Magnetic moments of CoPbGe2O7 (Cmcm)

The starting structure is that of SrTiSi2O7 (Cmcm), with Ti replaced by Co, Sr replaced by Pb, and Si replaced by Ge.

Method
VASP relaxed the atoms and the lattice in PBE+U, with PBE PAW potentials (O, Co, Ge_d, Pb_d), a 520 eV cutoff, Gaussian smearing of 0.05 eV, U = 3.32 eV on Co d and 5×5×3 k-points along the computed cell's own vectors. r2SCAN was run once at that geometry, with no U, from the same starting spins. The spins are collinear and spin–orbit coupling is left out, so no moment has an orbital part. An atom's moment is the part within a sphere round it, so the atoms' moments needn't add up to the cell's. In a test, such moments on V to Ni lay typically 0.2 to 0.4 μB from measured ordered moments. In a test, a search of spin orders like the one below ended with antiparallel spins for three in four known antiferromagnets, and with parallel ones for seven in eight ferromagnets.

Computing times, on virtual CPUs of a shared Intel Xeon server
Method | k-points | Work | Runs | Total CPU time
PBE+U (VASP) | 5×5×3 | 1 cell of 22 atoms, relaxed | 6 | 3.7 h
r2SCAN (VASP) | 5×5×3 | 1 cell of 22 atoms, fixed geometry | 1 | 2 h
A total includes any relaxation, mostly from another method's geometry, and further runs for band edges, spin states, other properties or references, whose cells and meshes can differ.

A machine-learned potential finds that the relaxed structure, once disturbed, distorts and gains about 8 meV per atom or more. The PBE+U formation energy is against the pure elements, each relaxed by the same method but with no U on Co. It includes the fitted corrections of Wang et al. (2021) that the Materials Project uses: −0.687 eV for each O and −1.638 eV for each Co. In a test on known compounds, such values lay typically 0.05 eV per atom from measured enthalpies, and over 0.18 in one case of ten. It doesn't show whether the crystal is stable against other compounds.

Structure
The crystal is orthorhombic (Cmcm). Its 22-atom cell in JSON:
{"lattice_angstrom": [[2.7304, -7.9528, 0.0], [2.7304, 7.9528, 0.0], [0.0, 0.0, 7.435]], "species": ["O", "O", "O", "O", "O", "O", "O", "O", "O", "O", "O", "O", "O", "O", "Co", "Co", "Ge", "Ge", "Ge", "Ge", "Pb", "Pb"], "fractional": [[0.6443, 0.3557, 0.75], [0.0141, 0.9859, 0.25], [0.4024, 0.0828, 0.0702], [0.4024, 0.0828, 0.4298], [0.0828, 0.4024, 0.9298], [0.3557, 0.6443, 0.25], [0.5976, 0.9172, 0.9298], [0.9172, 0.5976, 0.0702], [0.5, 0.5, 0.5], [0.5976, 0.9172, 0.5702], [0.9172, 0.5976, 0.4298], [0.9859, 0.0141, 0.75], [0.0828, 0.4024, 0.5702], [0.5, 0.5, 0.0], [0.1203, 0.8797, 0.25], [0.8797, 0.1203, 0.75], [0.3915, 0.6085, 0.4781], [0.3915, 0.6085, 0.0219], [0.6085, 0.3915, 0.9781], [0.6085, 0.3915, 0.5219], [0.2261, 0.7739, 0.75], [0.7739, 0.2261, 0.25]]}

Spin moments in μB, in the same order of atoms:
PBE+U: 0.02 0.94 0.12 0.12 −0.12 −0.02 −0.12 0.12 0.00 −0.12 0.12 −0.94 −0.12 0.00 3.11 −3.11 −0.02 −0.02 0.02 0.02 0.00 0.00
r2SCAN: 0.02 0.97 0.13 0.13 −0.13 −0.02 −0.13 0.13 0.00 −0.13 0.13 −0.97 −0.13 0.00 3.09 −3.09 −0.01 −0.01 0.01 0.01 0.00 0.00

Results
Property | Method and value
Net spin moment of the 22-atom cell | PBE+U gives 0.00 μB, r2SCAN gives 0.00 μB
Formation energy | PBE+U gives −1.620 eV/atom
Volume | PBE+U gives 14.68 Å³ per atom

In PBE+U the state given has antiparallel spins that cancel, and a gap at the computed k-points. Its spins started with sizes of 4 μB on Co. The crystal was first relaxed from a start with parallel spins, and one other pattern of signs was then tried at that geometry. That lay 3 meV per atom of Co below the first state, so it was relaxed in its turn and is the one given. The first had parallel spins, with a net moment of 10.00 μB for this cell. So small a difference leaves the true order open. The relaxation kept the symmetry of the atoms and their starting spins. Any distortions of under 0.02 Å were then averaged out.